Relaxed structures: Ir2GeSi

Biaxial strain was applied to Ir2GeSi in the (001) plane. Positive strain is tensile. The atoms and the rest of the lattice relaxed, so that the only stress is the imposed one.

Ir2GeSi (P21), -1.5% biaxial strain in the (001) plane, relaxed in PBE (GPAW):
{"group": "P2_1", "cell": {"a": 4.773, "b": 4.764, "c": 4.946, "beta": 91.15}, "sites": [["Ge", "2a", 0.3412, 0.661, 0.9101], ["Ir", "2a", 0.1596, 0.1655, 0.9093], ["Ir", "2a", 0.3269, 0.8363, 0.4236], ["Si", "2a", 0.1595, 0.3372, 0.4121]]}

Ir2GeSi (P21), -0.75% biaxial strain in the (001) plane, relaxed in PBE (GPAW):
{"group": "P2_1", "cell": {"a": 4.809, "b": 4.801, "c": 4.898, "beta": 91.14}, "sites": [["Ge", "2a", 0.3402, 0.6608, 0.9117], ["Ir", "2a", 0.1603, 0.1668, 0.9108], ["Ir", "2a", 0.3265, 0.8353, 0.4239], ["Si", "2a", 0.1604, 0.3372, 0.4126]]}

Ir2GeSi (P21), +0.75% biaxial strain in the (001) plane, relaxed in PBE (GPAW):
{"group": "P2_1", "cell": {"a": 4.811, "b": 4.873, "c": 4.882, "beta": 91.13}, "sites": [["Ge", "2a", 0.0861, 0.8409, 0.6612], ["Ir", "2a", 0.0879, 0.3316, 0.8391], ["Ir", "2a", 0.4236, 0.1658, 0.3261], ["Si", "2a", 0.4133, 0.6618, 0.1617]]}

Ir2GeSi (P21), +1.5% biaxial strain in the (001) plane, relaxed in PBE (GPAW):
{"group": "P2_1", "cell": {"a": 4.773, "b": 4.91, "c": 4.918, "beta": 91.12}, "sites": [["Ge", "2a", 0.0852, 0.8419, 0.6619], ["Ir", "2a", 0.0872, 0.3306, 0.8385], ["Ir", "2a", 0.4234, 0.1665, 0.3258], ["Si", "2a", 0.4136, 0.661, 0.1623]]}

Ir2GeSi (P21), +1.5% biaxial strain in the (001) plane, other dimensions held, relaxed in PBE (GPAW):
{"group": "P2_1", "cell": {"a": 4.853, "b": 4.91, "c": 4.918, "beta": 91.15}, "sites": [["Ge", "2a", 0.0848, 0.8395, 0.6624], ["Ir", "2a", 0.0865, 0.33, 0.8377], ["Ir", "2a", 0.4254, 0.1675, 0.3241], ["Si", "2a", 0.4144, 0.663, 0.1627]]}
